Relaxed structures: NdOBr

In NdOBr, every Br atom was replaced by Cl or I. Each began in the structure of NdOBr, and the atoms and the lattice relaxed within its symmetry.

NdOCl (Cmme), spin-polarized, relaxed in PBEsol (VASP):
{"group": "Cmme", "cell": {"a": 5.576, "b": 5.605, "c": 6.757}, "sites": [["Cl", "4g", 0, 0.25, 0.3691], ["Nd", "4g", 0, 0.25, 0.8237], ["O", "4a", 0.25, 0, 0]]}

NdOCl (Cmme), held on the lattice of NdOBr, spin-polarized, relaxed in PBEsol (VASP):
{"group": "Cmme", "cell": {"a": 5.607, "b": 5.633, "c": 7.492}, "sites": [["Cl", "4g", 0, 0.25, 0.3439], ["Nd", "4g", 0, 0.25, 0.8406], ["O", "4a", 0.25, 0, 0]]}
